Relaxed structures: TiBiFe2O6

In TiBiFe2O6, every Ti atom was replaced by Al, Mn or Ru. Each began in the structure of TiBiFe2O6, and the atoms and the lattice relaxed within its symmetry.

RuBiFe2O6 (R3), spin-polarized, not the ground state, unstable to distortion according to a learned potential, relaxed in PBEsol (VASP):
{"group": "R3", "cell": {"a": 5.26, "c": 13.851}, "sites": [["Bi", "3a", 0, 0, 0.0056], ["Fe", "3a", 0, 0, 0.2791], ["Fe", "3a", 0, 0, 0.7917], ["O", "9b", 0.0207, 0.4253, 0.052], ["O", "9b", 0.0208, 0.6833, 0.8773], ["Ru", "3a", 0, 0, 0.4816]]}

AlBiFe2O6 (R3), held on the lattice of TiBiFe2O6, spin-polarized, relaxed in PBEsol (VASP):
{"group": "R3", "cell": {"a": 5.295, "c": 14.187}, "sites": [["Al", "3a", 0, 0, 0.4815], ["Bi", "3a", 0, 0, 0.0007], ["Fe", "3a", 0, 0, 0.2665], ["Fe", "3a", 0, 0, 0.781], ["O", "9b", 0.0004, 0.6735, 0.5465], ["O", "9b", 0.0312, 0.4162, 0.059]]}
